Computed properties of K2SrCd2Te4 (C2/m)

The starting structure is a calculated one from the Alexandria database (agm004563146).

Method
Structure relaxed by HSE06 in the program VASP. Relaxed separately: r2SCAN (VASP) and the machine-learned potential PET-OMat-S.

Computing times, on virtual CPUs of a shared Intel Xeon server
Method | k-points | One run
HSE06 (VASP) | 4×2×4 | 8 min on 16 CPUs
r2SCAN (VASP) | 6×4×6 | 3.6 min on 4 CPUs
mBEEF (VASP) | 6×4×6 | 7.3 min on 2 CPUs
mBJ (VASP) | 6×4×6 | 9.9 min on 2 CPUs
sX-LDA (VASP) | 4×2×4 | 9.7 min on 16 CPUs
PET-OMat-S | n/a | under 1 s on 1 CPU
One run is the wall time to compute the 9-atom cell from scratch, at fixed geometry with those k-points, plus any analysis of its bands, orbitals and charges, which differs between methods. Semilocal runs correct the energies, forces and stresses of HSE06 (VASP) for a coarse k-mesh, and a single run's time leaves them out.

Spin-orbit coupling is left out of the properties listed below, though the crystal holds Te. The HSE06 k-mesh is coarse, which can put its gap about 0.05 eV off.

Structure
data_K2SrCd2Te4
_symmetry_space_group_name_H-M 'C2/m'
_symmetry_Int_Tables_number 12
_cell_length_a 17.594
_cell_length_b 4.632
_cell_length_c 8.732
_cell_angle_alpha 90
_cell_angle_beta 110.22
_cell_angle_gamma 90
loop_
_atom_site_label
_atom_site_fract_x
_atom_site_fract_y
_atom_site_fract_z
K1 0.1203 0 0.5529
Sr1 0 0 0
Cd1 0.3279 0 0.0186
Te1 0.2099 0 0.1941
Te2 0.4817 0 0.2536

Cd has 4 Te at 2.77 to 2.98 Å.

Properties
Property | Method and value
Band gap (eV) | HSE06 gives 2.09, r2SCAN gives 1.74
Formation energy (eV/atom) | HSE06 gives −1.103, r2SCAN gives −1.152, PET-OMat-S gives −0.974
Volume per atom (Å³) | HSE06 gives 37.10, r2SCAN gives 36.82, PET-OMat-S gives 37.74
Bulk modulus (GPa) | PET-OMat-S gives 16
Harmonic-mean electron mass (m_e) | r2SCAN gives 0.240

In HSE06 the gap is nearly direct; the conduction edge is mainly Te s and Cd s. mBJ in the program VASP disagrees on the harmonic-mean electron mass, giving 0.496 m_e. Local-orbital LDA in the program SIESTA disagrees on the band gap, giving 1.13 eV.

Stability
At 0 K, PET-OMat-S finds no imaginary vibration in a supercell of 36 atoms.